Computed properties of Ge4STe3 (Cm)

The starting structure is that of GeTe (R3m), with 1/4 of the Te replaced by S in one ordered arrangement.

Method
We optimised the atoms and lattice with plane-wave r2SCAN in our DFT code, keeping the symmetry. For comparison we relaxed it with PBE (our DFT code) and the machine-learned potential PET-MAD-S 1.6.

Computing times, on virtual CPUs of a shared Intel Xeon (Granite Rapids) server
Method | k-points | One run
r2SCAN (our DFT code) | 4×4×6 | 2.3 min on 2 CPUs
r2SCAN (GPAW) | 4×4×6 | not given
PBE (our DFT code) | 4×4×6 | 1.8 min on 1 CPU
LAK (VASP) | 4×4×6 | not given
PET-MAD-S 1.6 | n/a | under 1 s on 1 CPU
One run is the wall time to compute the 8-atom cell from scratch, at fixed geometry with those k-points, plus any analysis of its bands, orbitals and charges, which differs between methods.

The formation energy's elemental references include the S8 molecule.

Structure
The crystal is monoclinic (Cm). Its primitive cell in fractional coordinates:
a, b, c = 7.232, 7.232, 4.413 Å; α, β, γ = 94.28°, 94.28°, 68.22°
S 0.2244 0.2244 0.6006
Ge 0.0123 0.4785 0.9672
Ge 0.5061 0.5061 0.479
Ge 0.0176 0.0176 0.4957
Ge 0.4785 0.0123 0.9672
Te 0.2404 0.7418 0.0491
Te 0.7369 0.7369 0.5601
Te 0.7418 0.2404 0.0491

Properties
Formation energy (eV/atom): r2SCAN gives −0.055, PBE gives −0.110, PET-MAD-S 1.6 gives −0.062
Bulk modulus (GPa): PBE gives 31, PET-MAD-S 1.6 gives 31
Shear modulus (GPa): PBE gives 21, PET-MAD-S 1.6 gives 21

Stability
The polar vibrations of monochalcogenides of Ge, Sn or Pb are sensitive to the pseudopotential, the basis and, with a narrow gap or none, the k-mesh. Under one functional, two programs can differ on them by tens of cm⁻¹, and even on whether the cell is stable, so a difference between methods needn't come from the functional. At 0 K, PBE finds no imaginary vibration at the zone centre.